Relaxed structures: Ag5Te2Se

Films of Ag5Te2Se were cut with (010) or (110) faces. Each has the bulk's composition, and bare surfaces. Indices refer to the conventional cell of the ordered crystal (C2/c). The in-plane lattice was held at the bulk's, and all atoms relaxed.

Ag5Te2Se (C2/c), relaxed in r2SCAN+D3(BJ)-ATM:
{"group": "C2/c", "cell": {"a": 4.604, "b": 13.546, "c": 13.077, "beta": 91.93}, "sites": [["Ag", "4e", 0, 0.0353, 0.75], ["Ag", "8f", 0.1359, 0.3214, 0.0718], ["Ag", "8f", 0.2458, 0.0355, 0.453], ["Se", "4e", 0, 0.3775, 0.25], ["Te", "8f", 0.2445, 0.3773, 0.8763]]}

The (010) surface of Ag5Te2Se (C2/c), 13.4 Å film, relaxed in r2SCAN:
32
Lattice="13.2084 0.1698 0 -0.1205 4.6378 0 0 0 24.4434" pbc="T T F"
Ag 7.578 0.927 6.816
Ag 12.114 3.965 6.816
Se 9.906 0.127 6.988
Te 5.027 1.513 7.008
Te 1.456 3.21 7.008
Ag 9.846 2.446 8.265
Ag 0.849 0.902 8.394
Ag 5.634 3.82 8.394
Ag 3.242 2.361 9.253
Ag 6.833 1.521 9.511
Ag 12.859 3.371 9.511
Te 11.636 1.071 10.42
Te 8.056 3.822 10.42
Se 3.302 0.042 10.505
Ag 0.999 0.638 11.379
Ag 5.485 4.085 11.379
Ag 12.149 1.851 13.064
Ag 7.543 3.042 13.064
Se 9.846 2.446 13.938
Te 1.512 1.418 14.023
Te 4.972 3.305 14.023
Ag 6.316 0.968 14.933
Ag 0.168 3.755 14.933
Ag 9.906 0.127 15.19
Ag 12.299 1.586 16.05
Ag 7.393 3.306 16.05
Ag 3.302 0.042 16.178
Te 8.121 0.976 17.436
Te 11.571 3.917 17.436
Se 3.242 2.361 17.456
Ag 5.571 1.561 17.627
Ag 0.913 3.161 17.627

The (010) surface of Ag5Te2Se (C2/c), 13.4 Å film, relaxed in PBEsol:
32
Lattice="12.9137 -0.0011 0 -0.177 4.5722 0 0 0 24.4434" pbc="T T F"
Ag 7.418 0.9 6.953
Ag 11.776 3.67 6.953
Te 4.862 1.399 7.098
Te 1.417 3.172 7.098
Se 9.685 -0.001 7.172
Ag 0.786 0.884 8.448
Ag 5.494 3.688 8.448
Ag 9.597 2.285 8.507
Ag 3.14 2.286 9.291
Ag 6.653 1.441 9.62
Ag 12.541 3.13 9.62
Se 3.228 0 10.522
Te 11.304 0.846 10.474
Te 7.889 3.725 10.474
Ag 0.968 0.654 11.375
Ag 5.312 3.917 11.375
Ag 11.858 1.63 13.068
Ag 7.336 2.94 13.068
Se 9.597 2.285 13.921
Te 1.521 1.439 13.969
Te 4.759 3.132 13.969
Ag 6.172 0.844 14.824
Ag 0.107 3.727 14.824
Ag 9.685 -0.001 15.153
Ag 3.228 0 15.937
Ag 12.039 1.401 15.995
Ag 7.155 3.17 15.995
Te 7.963 0.885 17.346
Se 3.14 2.286 17.271
Te 11.231 3.685 17.346
Ag 5.408 1.385 17.49
Ag 0.872 3.187 17.49

The (010) surface of Ag5Te2Se (C2/c), 13.4 Å film, relaxed in r2SCAN+D3(BJ)-ATM:
32
Lattice="13.0759 0.0315 0 -0.1674 4.6011 0 0 0 24.4434" pbc="T T F"
Ag 7.507 0.896 6.853
Ag 11.939 3.752 6.853
Se 9.807 0.024 7.037
Te 4.95 1.446 7.028
Te 1.421 3.17 7.028
Ag 0.821 0.874 8.415
Ag 9.723 2.324 8.392
Ag 5.55 3.743 8.415
Ag 3.185 2.308 9.284
Ag 6.752 1.473 9.551
Ag 12.695 3.176 9.551
Se 3.269 0.008 10.538
Te 11.476 0.88 10.451
Te 7.971 3.768 10.451
Ag 0.974 0.616 11.387
Ag 5.397 4.001 11.387
Ag 12.018 1.716 13.057
Ag 7.428 2.932 13.057
Se 9.723 2.324 13.905
Te 1.517 1.452 13.992
Te 4.854 3.165 13.992
Ag 6.241 0.86 14.892
Ag 0.13 3.757 14.892
Ag 9.807 0.024 15.159
Ag 12.172 1.458 16.029
Ag 7.275 3.191 16.029
Ag 3.269 0.008 16.052
Te 8.043 0.886 17.415
Se 3.185 2.308 17.407
Te 11.404 3.763 17.415
Ag 5.485 1.436 17.591
Ag 0.886 3.181 17.591

The (110) surface of Ag5Te2Se (C2/c), 8.7 Å film, relaxed in r2SCAN:
32
Lattice="13.2084 0.055 0 -0.0603 7.229 0 0 0 21.3554" pbc="T T F"
Te 1.211 3.352 6.935
Se 9.274 3.188 7.105
Te 7.99 6.83 7.579
Ag 11.688 3.731 7.913
Ag 0.02 1.262 8.087
Ag 6.975 2.02 8.145
Ag 10.312 1.222 8.345
Ag 2.892 1.977 8.598
Te 5.115 3.993 8.56
Ag 5.635 6.782 8.909
Ag 8.014 4.51 9.113
Te 11.919 6.376 9.109
Ag 0.916 3.828 9.572
Ag 1.329 6.756 9.908
Ag 8.301 7.236 10.315
Se 3.755 0.341 10.403
Se 9.105 2.744 10.953
Ag 4.499 3.078 11.041
Ag 11.471 3.558 11.447
Ag 11.884 6.486 11.783
Te 0.88 3.939 12.247
Ag 4.786 5.805 12.243
Ag 7.165 3.532 12.446
Ag 9.968 1.109 12.758
Te 7.685 6.322 12.795
Ag 2.548 1.864 13.01
Ag 5.885 1.066 13.21
Ag 12.84 1.824 13.268
Ag 1.112 6.584 13.442
Te 4.81 3.485 13.776
Se 3.526 7.127 14.251
Te 11.589 6.962 14.421

The (110) surface of Ag5Te2Se (C2/c), 8.7 Å film, relaxed in PBEsol:
32
Lattice="12.9137 -0.0004 0 -0.0885 7.0594 0 0 0 21.3554" pbc="T T F"
Te 1.139 3.205 6.906
Se 8.972 3.162 7.188
Te 7.747 6.624 7.579
Ag 11.39 3.604 7.998
Ag -0.015 1.197 8.181
Ag 6.765 1.947 8.198
Ag 10.025 1.168 8.356
Ag 2.787 1.84 8.58
Te 4.88 3.868 8.591
Ag 5.469 6.576 9.018
Ag 7.696 4.406 9.237
Te 11.526 6.149 9.203
Ag 0.929 3.787 9.502
Ag 1.167 6.624 10.124
Ag 8.146 7.048 10.295
Se 3.631 0.347 10.473
Se 8.93 2.613 10.882
Ag 4.326 2.972 11.06
Ag 11.305 3.396 11.232
Ag 11.542 6.233 11.853
Ag 4.776 5.614 12.118
Te 0.946 3.871 12.152
Ag 7.003 3.444 12.338
Ag 9.774 1.12 12.776
Te 7.592 6.152 12.764
Ag 2.536 1.793 12.999
Ag 5.796 1.013 13.157
Ag 12.575 1.763 13.174
Ag 1.082 6.416 13.357
Te 4.725 3.396 13.776
Se 3.499 6.858 14.167
Te 11.333 6.815 14.45

The (110) surface of Ag5Te2Se (C2/c), 8.7 Å film, relaxed in r2SCAN+D3(BJ)-ATM:
32
Lattice="13.0775 0.0101 0 -0.0839 7.1523 0 0 0 21.3554" pbc="T T F"
Te 1.196 3.281 6.898
Se 9.147 3.157 7.094
Te 7.838 6.741 7.549
Ag 11.563 3.664 7.935
Ag 0.013 1.233 8.128
Ag 6.865 2.004 8.14
Ag 10.181 1.186 8.333
Ag 2.863 1.894 8.571
Te 5.003 3.957 8.584
Ag 5.519 6.725 8.931
Ag 7.905 4.464 9.143
Te 11.722 6.26 9.159
Ag 0.948 3.802 9.527
Ag 1.231 6.702 10.036
Ag 8.207 7.137 10.292
Se 3.694 0.344 10.459
Se 9.028 2.666 10.897
Ag 4.432 3.025 11.064
Ag 11.407 3.46 11.32
Ag 11.691 6.36 11.828
Te 0.916 3.902 12.196
Ag 4.733 5.698 12.212
Ag 7.119 3.437 12.424
Ag 9.859 1.116 12.785
Te 7.635 6.205 12.772
Ag 2.541 1.824 13.022
Ag 5.857 1.006 13.215
Ag 12.709 1.777 13.227
Ag 1.076 6.498 13.42
Te 4.8 3.421 13.807
Se 3.491 7.005 14.261
Te 11.442 6.881 14.457
